Relaxed structures: CdZrSi2O7

A uniaxial stress strained CdZrSi2O7 along [100]. Positive strain is tensile. The atoms and the rest of the lattice relaxed, so that the only stress is the imposed one.

CdZrSi2O7 (C2), -1.5% uniaxial strain along [100], relaxed in HSE06 (VASP):
{"group": "C2", "cell": {"a": 6.71, "b": 8.678, "c": 4.763, "beta": 102.76}, "sites": [["Cd", "2b", 0, 0.2982, 0.5], ["O", "2a", 0, 0.0529, 0], ["O", "4c", 0.1177, 0.5024, 0.7867], ["O", "4c", 0.1906, 0.8453, 0.7366], ["O", "4c", 0.2429, 0.6474, 0.2951], ["Si", "4c", 0.2129, 0.007, 0.9126], ["Zr", "2b", 0, 0.6841, 0.5]]}

CdZrSi2O7 (C2), -1.5% uniaxial strain along [100], relaxed in PBEsol (VASP):
{"group": "C2", "cell": {"a": 6.695, "b": 8.664, "c": 4.779, "beta": 102.69}, "sites": [["Cd", "2b", 0, 0.2979, 0.5], ["O", "2a", 0, 0.0514, 0], ["O", "4c", 0.1144, 0.5021, 0.7851], ["O", "4c", 0.1945, 0.8442, 0.7344], ["O", "4c", 0.2424, 0.6498, 0.2932], ["Si", "4c", 0.2152, 0.0066, 0.913], ["Zr", "2b", 0, 0.6849, 0.5]]}

CdZrSi2O7 (C2), -1.5% uniaxial strain along [100], relaxed in r2SCAN (VASP):
{"group": "C2", "cell": {"a": 6.716, "b": 8.67, "c": 4.763, "beta": 102.57}, "sites": [["Cd", "2b", 0, 0.2972, 0.5], ["O", "2a", 0, 0.0524, 0], ["O", "4c", 0.1177, 0.5018, 0.7854], ["O", "4c", 0.1933, 0.8454, 0.736], ["O", "4c", 0.2418, 0.6485, 0.2916], ["Si", "4c", 0.2137, 0.0069, 0.914], ["Zr", "2b", 0, 0.6847, 0.5]]}

CdZrSi2O7 (C2), -3% uniaxial strain along [100], relaxed in HSE06 (VASP):
{"group": "C2", "cell": {"a": 6.608, "b": 8.719, "c": 4.788, "beta": 102.78}, "sites": [["Cd", "2b", 0, 0.3004, 0.5], ["O", "2a", 0, 0.0507, 0], ["O", "4c", 0.1152, 0.5031, 0.7874], ["O", "4c", 0.1933, 0.8454, 0.7359], ["O", "4c", 0.2442, 0.6472, 0.2954], ["Si", "4c", 0.2149, 0.0064, 0.9113], ["Zr", "2b", 0, 0.6843, 0.5]]}

CdZrSi2O7 (C2), -3% uniaxial strain along [100], relaxed in PBEsol (VASP):
{"group": "C2", "cell": {"a": 6.594, "b": 8.712, "c": 4.804, "beta": 102.73}, "sites": [["Cd", "2b", 0, 0.3002, 0.5], ["O", "2a", 0, 0.0492, 0], ["O", "4c", 0.1119, 0.5029, 0.7859], ["O", "4c", 0.1967, 0.8442, 0.734], ["O", "4c", 0.2439, 0.6494, 0.2939], ["Si", "4c", 0.2172, 0.006, 0.9116], ["Zr", "2b", 0, 0.6851, 0.5]]}

CdZrSi2O7 (C2), -3% uniaxial strain along [100], relaxed in r2SCAN (VASP):
{"group": "C2", "cell": {"a": 6.614, "b": 8.714, "c": 4.79, "beta": 102.63}, "sites": [["Cd", "2b", 0, 0.2994, 0.5], ["O", "2a", 0, 0.0506, 0], ["O", "4c", 0.1153, 0.5024, 0.7861], ["O", "4c", 0.1956, 0.8454, 0.7357], ["O", "4c", 0.2431, 0.6482, 0.2921], ["Si", "4c", 0.2156, 0.0063, 0.9127], ["Zr", "2b", 0, 0.6849, 0.5]]}

CdZrSi2O7 (C2), -4.5% uniaxial strain along [100], relaxed in HSE06 (VASP):
{"group": "C2", "cell": {"a": 6.506, "b": 8.767, "c": 4.813, "beta": 102.84}, "sites": [["Cd", "2b", 0, 0.3027, 0.5], ["O", "2a", 0, 0.0489, 0], ["O", "4c", 0.1127, 0.5037, 0.7882], ["O", "4c", 0.1953, 0.8454, 0.7356], ["O", "4c", 0.2458, 0.6468, 0.2963], ["Si", "4c", 0.2169, 0.0059, 0.9098], ["Zr", "2b", 0, 0.6845, 0.5]]}

CdZrSi2O7 (C2), -4.5% uniaxial strain along [100], relaxed in PBEsol (VASP):
{"group": "C2", "cell": {"a": 6.492, "b": 8.764, "c": 4.83, "beta": 102.79}, "sites": [["Cd", "2b", 0, 0.3026, 0.5], ["O", "2a", 0, 0.0475, 0], ["O", "4c", 0.1092, 0.5035, 0.7867], ["O", "4c", 0.1983, 0.8442, 0.734], ["O", "4c", 0.2458, 0.6488, 0.2952], ["Si", "4c", 0.2192, 0.0055, 0.91], ["Zr", "2b", 0, 0.6853, 0.5]]}

CdZrSi2O7 (C2), -4.5% uniaxial strain along [100], relaxed in r2SCAN (VASP):
{"group": "C2", "cell": {"a": 6.512, "b": 8.765, "c": 4.816, "beta": 102.72}, "sites": [["Cd", "2b", 0, 0.3017, 0.5], ["O", "2a", 0, 0.0493, 0], ["O", "4c", 0.1128, 0.5029, 0.787], ["O", "4c", 0.197, 0.8454, 0.7359], ["O", "4c", 0.2449, 0.6475, 0.2935], ["Si", "4c", 0.2174, 0.0058, 0.9112], ["Zr", "2b", 0, 0.685, 0.5]]}

CdZrSi2O7 (C2), -4.5% uniaxial strain along [100], other dimensions held, relaxed in HSE06 (VASP):
{"group": "C2", "cell": {"a": 6.505, "b": 8.639, "c": 4.728, "beta": 102.21}, "sites": [["Cd", "2b", 0, 0.2983, 0.5], ["O", "2a", 0, 0.0499, 0], ["O", "4c", 0.113, 0.502, 0.7836], ["O", "4c", 0.1986, 0.8447, 0.7357], ["O", "4c", 0.2425, 0.6499, 0.2894], ["Si", "4c", 0.2185, 0.0058, 0.9137], ["Zr", "2b", 0, 0.6862, 0.5]]}

CdZrSi2O7 (C2), -4.5% uniaxial strain along [100], other dimensions held, relaxed in PBEsol (VASP):
{"group": "C2", "cell": {"a": 6.492, "b": 8.622, "c": 4.743, "beta": 102.12}, "sites": [["Cd", "2b", 0, 0.2972, 0.5], ["O", "2a", 0, 0.0482, 0], ["O", "4c", 0.1095, 0.5016, 0.7812], ["O", "4c", 0.2024, 0.8435, 0.7341], ["O", "4c", 0.2414, 0.6528, 0.2859], ["Si", "4c", 0.2213, 0.0054, 0.9148], ["Zr", "2b", 0, 0.6873, 0.5]]}

CdZrSi2O7 (C2), -4.5% uniaxial strain along [100], other dimensions held, relaxed in r2SCAN (VASP):
{"group": "C2", "cell": {"a": 6.512, "b": 8.631, "c": 4.727, "beta": 101.99}, "sites": [["Cd", "2b", 0, 0.2967, 0.5], ["O", "2a", 0, 0.0491, 0], ["O", "4c", 0.1131, 0.5013, 0.7818], ["O", "4c", 0.2014, 0.8449, 0.7352], ["O", "4c", 0.2409, 0.6514, 0.2847], ["Si", "4c", 0.2195, 0.0056, 0.9155], ["Zr", "2b", 0, 0.687, 0.5]]}
